Monoclinic NbFe2As12 from first principles

The starting structure is that of NbMn2P12 (C2/c), with Mn replaced by Fe, and P replaced by As.

Method
VASP relaxed the atoms and the lattice in PBE, with PBE PAW potentials (Fe_pv, As, Nb_pv), a 520 eV cutoff, Gaussian smearing of 0.1 eV and 5×5×3 k-points along the computed cell's own vectors. The spins are collinear and spin–orbit coupling is left out, so no moment has an orbital part. An atom's moment is the part within a sphere round it, so the atoms' moments needn't add up to the cell's.

Computing times, on virtual CPUs of a shared server
Method | k-points | Work | Runs | Total CPU time
PBE (VASP) | 5×5×3 | 1 cell of 30 atoms, relaxed | 4 | 13 h
A total includes any relaxation, mostly from another method's geometry, and further runs for band edges, spin states, other properties or references, whose cells and meshes can differ.

The PBE formation energy is against the pure elements, each relaxed by the same method, and has no fitted corrections. In a test on known compounds, such values lay typically 0.05 eV per atom from measured enthalpies, and over 0.18 in one case of ten. It doesn't show whether the crystal is stable against other compounds.

Results
Property | Method and value
Net spin moment of the 30-atom cell | PBE gives 0.00 μB
Formation energy | PBE gives −0.170 eV/atom
Volume | PBE gives 18.53 Å³ per atom

In PBE the state given has no atom with a moment of 0.1 μB or more, and no gap or one of under 0.1 eV. Its spins started with sizes of 3 μB on Fe. The crystal was first relaxed from a start with parallel spins, and two other patterns of signs were then tried at that geometry. Both ended with much the same moments as the first. An order that wasn't tried may lie lower. The relaxation kept the symmetry of the atoms and their starting spins. Any distortions of under 0.02 Å were then averaged out.

Structure
The crystal is monoclinic (C2/c). Its 30-atom cell in fractional coordinates:
a, b, c = 9.405, 9.405, 11.463 Å; α, β, γ = 115.52°, 115.52°, 38.01°
Fe 0.9891 0.3484 0.5467
Fe 0.6516 0.0109 0.9533
Fe 0.0109 0.6516 0.4533
Fe 0.3484 0.9891 0.0467
As 0.952 0.5999 0.923
As 0.4001 0.048 0.577
As 0.048 0.4001 0.077
As 0.5999 0.952 0.423
As 0.3019 0.5681 0.8242
As 0.4319 0.6981 0.6758
As 0.3192 0.9781 0.2374
As 0.0219 0.6808 0.2626
As 0.6808 0.0219 0.7626
As 0.9781 0.3192 0.7374
As 0.927 0.0065 0.0769
As 0.9935 0.073 0.4231
As 0.073 0.9935 0.9231
As 0.0065 0.927 0.5769
As 0.4231 0.3522 0.5023
As 0.6478 0.5769 0.9977
As 0.5769 0.6478 0.4977
As 0.3522 0.4231 0.0023
As 0.622 0.9969 0.1402
As 0.0031 0.378 0.3598
As 0.378 0.0031 0.8598
As 0.9969 0.622 0.6402
As 0.5681 0.3019 0.3242
As 0.6981 0.4319 0.1758
Nb 0.6982 0.3018 0.75
Nb 0.3018 0.6982 0.25

Spin moments in μB, in the same order of atoms:
PBE: 0.00 0.00 0.00 0.00 0.00 0.00 0.00 0.00 0.00 0.00 0.00 0.00 0.00 0.00 0.00 0.00 0.00 0.00 0.00 0.00 0.00 0.00 0.00 0.00 0.00 0.00 0.00 0.00 0.00 0.00